Relaxed structures: MgBi2O6

In MgBi2O6, one Bi atom in 8 was replaced by P or Re. All runs used one cell of 36 atoms, in which the atoms and the lattice relaxed.

P substituting for Bi in MgBi2O6 (P42/mnm), 1 in 8, relaxed in r2SCAN:
36
Lattice="-4.8051 4.8081 -0.0002 -4.8736 -4.8765 0.0183 4.8213 0.0158 9.4775" pbc="T T T"
O -3.386 -3.388 0.042
O -6.334 -1.534 0.06
O -3.349 1.457 0.079
Mg 0.002 0.002 0.162
O -3.965 -0.998 1.537
O -5.804 0.836 1.536
Bi -2.407 -2.41 1.632
Bi -2.389 2.422 1.685
O -0.783 0.832 1.915
O -3.971 4.025 1.913
Bi -4.833 -0.028 3.141
P 0.227 0.229 3.121
O -3.522 -3.52 3.199
O -1.567 -1.574 3.207
O -6.311 -1.511 3.244
O -3.363 1.444 3.203
O 0.846 -0.822 4.351
O -0.82 0.848 4.357
Mg -2.482 -2.485 4.717
Mg -2.403 2.391 4.699
O -3.907 -1.005 4.754
O -5.81 0.895 4.755
Bi -0.035 -0.039 6.14
O -1.519 -1.525 6.274
O -3.355 1.45 6.256
O 1.462 1.464 6.276
O -1.48 3.322 6.261
Bi -4.857 -0.055 6.355
O 0.897 -0.943 7.816
O -0.942 0.893 7.816
Bi -2.464 -2.468 7.906
Bi -2.418 2.386 7.885
O -0.965 -3.926 7.987
O -3.919 -0.966 7.988
Mg -0.026 -0.028 9.428
O -1.444 3.36 9.467

P substituting for Bi in MgBi2O6 (P42/mnm), 1 in 8, relaxed in PBEsol:
36
Lattice="-4.8124 4.8146 -0.0013 -4.8738 -4.876 0.016 4.8284 0.0136 9.5197" pbc="T T T"
O -3.392 -3.391 0.041
O -6.331 -1.525 0.056
O -3.356 1.459 0.078
Mg 0.001 0.003 0.163
O -3.971 -0.995 1.538
O -5.811 0.835 1.538
Bi -2.408 -2.41 1.641
Bi -2.391 2.431 1.69
O -0.787 0.827 1.922
O -3.981 4.029 1.915
P 0.214 0.215 3.138
O -3.522 -3.521 3.216
O -1.55 -1.558 3.22
Bi -4.835 -0.023 3.156
O -3.363 1.452 3.22
O -6.314 -1.508 3.265
O 0.845 -0.83 4.364
O -0.83 0.846 4.37
Mg -2.478 -2.482 4.73
Mg -2.401 2.388 4.721
O -3.897 -1 4.772
O -5.813 0.909 4.773
Bi -0.031 -0.037 6.164
O -1.52 -1.527 6.293
O -3.353 1.459 6.28
O 1.469 1.47 6.295
O -1.484 3.323 6.283
Bi -4.858 -0.05 6.38
Bi -2.462 -2.466 7.941
O 0.901 -0.937 7.854
O -0.935 0.893 7.853
Bi -2.418 2.39 7.921
O -0.958 -3.931 8.027
O -3.922 -0.959 8.026
Mg -0.02 -0.024 9.467
O -1.442 3.364 9.513

P substituting for Bi in MgBi2O6 (P42/mnm), 1 in 8, relaxed in r2SCAN+D3(BJ):
36
Lattice="-4.782 4.7841 -0.0014 -4.8481 -4.8502 0.0203 4.7964 0.0116 9.4557" pbc="T T T"
O -3.37 -3.37 0.047
O -6.298 -1.522 0.06
O -3.336 1.446 0.077
Mg 0.005 0.005 0.161
O -3.945 -0.994 1.531
O -5.777 0.832 1.531
Bi -2.389 -2.391 1.633
Bi -2.376 2.408 1.678
O -0.787 0.826 1.905
O -3.951 3.998 1.901
Bi -4.809 -0.029 3.136
P 0.218 0.217 3.113
O -3.502 -3.504 3.192
O -1.546 -1.554 3.206
O -6.28 -1.503 3.24
O -3.347 1.436 3.196
O 0.845 -0.825 4.345
O -0.825 0.842 4.347
Mg -2.467 -2.471 4.704
O -3.884 -1.003 4.745
O -5.785 0.893 4.745
Mg -2.395 2.38 4.688
Bi -0.036 -0.041 6.124
O -3.34 1.442 6.238
O -1.476 3.302 6.246
O -1.512 -1.518 6.259
Bi -4.835 -0.056 6.341
O 1.454 1.453 6.256
O 0.891 -0.94 7.802
O -0.937 0.884 7.802
Bi -2.453 -2.458 7.889
Bi -2.409 2.37 7.87
O -0.958 -3.907 7.975
O -3.899 -0.96 7.973
Mg -0.027 -0.031 9.407
O -1.433 3.345 9.445

Re substituting for Bi in MgBi2O6 (P42/mnm), 1 in 8, spin-polarized, relaxed in r2SCAN:
36
Lattice="-4.8268 4.8268 0 -4.8442 -4.8442 0 4.8355 0.0087 9.8003" pbc="T T T"
O -3.38 -3.38 0.043
O -1.464 -1.464 0.043
Mg -4.835 -0.009 0.041
Mg 0 0 0.025
O -6.309 -1.482 0.052
O -3.362 1.465 0.052
Bi -2.422 -2.422 1.642
O -3.9 -0.944 1.674
O -5.771 0.926 1.674
O -0.876 0.876 1.718
Bi -2.413 2.413 1.664
O -3.951 3.951 1.718
O -3.452 -3.452 3.238
O -1.392 -1.392 3.238
Re 0 0 3.218
O -6.316 -1.489 3.284
Bi -4.836 -0.009 3.298
O -3.355 1.472 3.284
O 0.922 -0.922 4.439
O -0.922 0.922 4.439
Mg -2.422 -2.422 4.95
O -3.879 -0.965 4.906
O -5.792 0.948 4.906
Mg -2.413 2.413 4.863
O -3.333 1.494 6.492
O -1.494 3.333 6.492
O -1.523 -1.523 6.565
Bi -4.836 -0.009 6.568
Bi 0 0 6.59
O 1.523 1.523 6.565
O -0.925 -3.92 8.21
Bi -2.422 -2.422 8.182
O -3.92 -0.925 8.21
Bi -2.413 2.413 8.191
O 0.948 -0.948 8.265
O -0.948 0.948 8.265

Re substituting for Bi in MgBi2O6 (P42/mnm), 1 in 8, spin-polarized, relaxed in PBEsol:
36
Lattice="-4.8357 4.8357 0 -4.8415 -4.8415 0 4.8386 0.0029 9.8326" pbc="T T T"
O -3.383 -3.383 0.036
O -6.308 -1.472 0.048
O -1.459 -1.459 0.036
Mg -4.839 -0.003 0.037
Mg 0 0 0.029
O -3.369 1.467 0.048
Bi -2.421 -2.421 1.645
O -3.904 -0.937 1.672
O -5.773 0.931 1.672
O -0.87 0.87 1.74
Bi -2.418 2.418 1.672
O -3.966 3.966 1.74
Re 0 0 3.238
O -3.454 -3.454 3.263
O -6.322 -1.486 3.305
O -1.388 -1.388 3.263
Bi -4.839 -0.003 3.311
O -3.355 1.48 3.305
O 0.923 -0.923 4.475
O -0.923 0.923 4.475
Mg -2.421 -2.421 4.941
O -3.877 -0.965 4.924
O -5.8 0.959 4.924
Mg -2.418 2.418 4.883
O -3.334 1.502 6.511
O -1.502 3.334 6.511
O -1.521 -1.521 6.563
Bi -4.839 -0.003 6.585
Bi 0 0 6.603
O 1.521 1.521 6.563
O -0.92 -3.921 8.241
Bi -2.421 -2.421 8.209
O -3.921 -0.92 8.241
Bi -2.418 2.418 8.216
O 0.942 -0.942 8.283
O -0.942 0.942 8.283

Re substituting for Bi in MgBi2O6 (P42/mnm), 1 in 8, spin-polarized, relaxed in r2SCAN+D3(BJ):
36
Lattice="-4.8083 4.8083 0 -4.8254 -4.8254 0 4.8168 0.0086 9.7771" pbc="T T T"
O -3.37 -3.37 0.042
O -1.455 -1.455 0.042
Mg -4.817 -0.009 0.038
Mg 0 0 0.027
O -6.282 -1.474 0.051
O -3.351 1.457 0.051
Bi -2.413 -2.413 1.636
O -3.886 -0.94 1.667
O -5.748 0.923 1.667
O -0.873 0.873 1.713
Bi -2.404 2.404 1.659
O -3.935 3.935 1.713
O -3.438 -3.438 3.235
O -1.388 -1.388 3.235
Re 0 0 3.214
O -6.292 -1.483 3.279
Bi -4.817 -0.009 3.291
O -3.342 1.466 3.279
O 0.92 -0.92 4.441
O -0.92 0.92 4.441
Mg -2.413 -2.413 4.933
O -3.862 -0.964 4.894
O -5.772 0.947 4.894
Mg -2.404 2.404 4.853
O -1.517 -1.517 6.545
O -3.321 1.488 6.474
O 1.517 1.517 6.545
O -1.488 3.321 6.474
Bi -4.817 -0.009 6.551
Bi 0 0 6.566
O -0.921 -3.905 8.192
Bi -2.413 -2.413 8.162
O -3.905 -0.921 8.192
O 0.944 -0.944 8.244
O -0.944 0.944 8.244
Bi -2.404 2.404 8.171
